Relaxed structures: CsSnSbBr6

In CsSnSbBr6, every Sb atom was replaced by P or Bi. Each began in the structure of CsSnSbBr6, and the atoms and the lattice relaxed within its symmetry.

CsSnSbBr6 (P312), relaxed in SCAN (VASP):
{"group": "P312", "cell": {"a": 7.459, "c": 8.104}, "sites": [["Br", "6l", 0.3754, 0.0169, 0.2931], ["Cs", "1a", 0, 0, 0], ["Sb", "1f", "2/3", "1/3", 0.5], ["Sn", "1d", "1/3", "2/3", 0.5]]}

CsSnSbBr6 (P312), relaxed in TM (VASP):
{"group": "P312", "cell": {"a": 7.36, "c": 8.123}, "sites": [["Br", "6l", 0.3719, 0.0172, 0.2936], ["Cs", "1a", 0, 0, 0], ["Sb", "1f", "2/3", "1/3", 0.5], ["Sn", "1d", "1/3", "2/3", 0.5]]}

CsSnSbBr6 (P312), relaxed in HSE06 (VASP):
{"group": "P312", "cell": {"a": 7.546, "c": 8.08}, "sites": [["Br", "6l", 0.3819, 0.0185, 0.2941], ["Cs", "1a", 0, 0, 0], ["Sb", "1f", "2/3", "1/3", 0.5], ["Sn", "1d", "1/3", "2/3", 0.5]]}

CsSnSbBr6 (P312), relaxed in vdW-DF-cx (SIESTA):
{"group": "P312", "cell": {"a": 7.577, "c": 7.625}, "sites": [["Br", "6l", 0.3911, 0.0147, 0.273], ["Cs", "1a", 0, 0, 0], ["Sb", "1f", "2/3", "1/3", 0.5], ["Sn", "1d", "1/3", "2/3", 0.5]]}

CsSnPBr6 (P312), unstable to distortion according to a learned potential, relaxed in PBEsol (GPAW):
{"group": "P312", "cell": {"a": 7.188, "c": 7.896}, "sites": [["Br", "6l", 0.3857, 0.041, 0.3057], ["Cs", "1a", 0, 0, 0], ["P", "1f", "2/3", "1/3", 0.5], ["Sn", "1d", "1/3", "2/3", 0.5]]}

CsSnPBr6 (P312), unstable to distortion according to a learned potential, relaxed in SCAN (VASP):
{"group": "P312", "cell": {"a": 7.246, "c": 7.974}, "sites": [["Br", "6l", 0.3853, 0.0406, 0.3059], ["Cs", "1a", 0, 0, 0], ["P", "1f", "2/3", "1/3", 0.5], ["Sn", "1d", "1/3", "2/3", 0.5]]}

CsSnPBr6 (P312), unstable to distortion according to a learned potential, relaxed in TM (VASP):
{"group": "P312", "cell": {"a": 7.121, "c": 8.104}, "sites": [["Br", "6l", 0.3774, 0.042, 0.3107], ["Cs", "1a", 0, 0, 0], ["P", "1f", "2/3", "1/3", 0.5], ["Sn", "1d", "1/3", "2/3", 0.5]]}

CsSnPBr6 (P312), unstable to distortion according to a learned potential, relaxed in HSE06 (VASP):
{"group": "P312", "cell": {"a": 7.295, "c": 8.028}, "sites": [["Br", "6l", 0.3896, 0.0432, 0.3097], ["Cs", "1a", 0, 0, 0], ["P", "1f", "2/3", "1/3", 0.5], ["Sn", "1d", "1/3", "2/3", 0.5]]}

CsSnPBr6 (P312), unstable to distortion according to a learned potential, relaxed in vdW-DF-cx (SIESTA):
{"group": "P312", "cell": {"a": 7.326, "c": 7.638}, "sites": [["Br", "6l", 0.3931, 0.0392, 0.2936], ["Cs", "1a", 0, 0, 0], ["P", "1f", "2/3", "1/3", 0.5], ["Sn", "1d", "1/3", "2/3", 0.5]]}

CsSnBiBr6 (P312), relaxed in PBEsol (GPAW):
{"group": "P312", "cell": {"a": 7.511, "c": 7.882}, "sites": [["Bi", "1f", "2/3", "1/3", 0.5], ["Br", "6l", 0.3798, 0.0101, 0.2838], ["Cs", "1a", 0, 0, 0], ["Sn", "1d", "1/3", "2/3", 0.5]]}

CsSnBiBr6 (P312), relaxed in SCAN (VASP):
{"group": "P312", "cell": {"a": 7.589, "c": 7.846}, "sites": [["Bi", "1f", "2/3", "1/3", 0.5], ["Br", "6l", 0.381, 0.0115, 0.2824], ["Cs", "1a", 0, 0, 0], ["Sn", "1d", "1/3", "2/3", 0.5]]}

CsSnBiBr6 (P312), relaxed in TM (VASP):
{"group": "P312", "cell": {"a": 7.469, "c": 7.997}, "sites": [["Bi", "1f", "2/3", "1/3", 0.5], ["Br", "6l", 0.3753, 0.0106, 0.2855], ["Cs", "1a", 0, 0, 0], ["Sn", "1d", "1/3", "2/3", 0.5]]}

CsSnBiBr6 (P312), relaxed in vdW-DF-cx (SIESTA):
{"group": "P312", "cell": {"a": 7.646, "c": 7.593}, "sites": [["Bi", "1f", "2/3", "1/3", 0.5], ["Br", "6l", 0.3898, 0.0096, 0.2691], ["Cs", "1a", 0, 0, 0], ["Sn", "1d", "1/3", "2/3", 0.5]]}
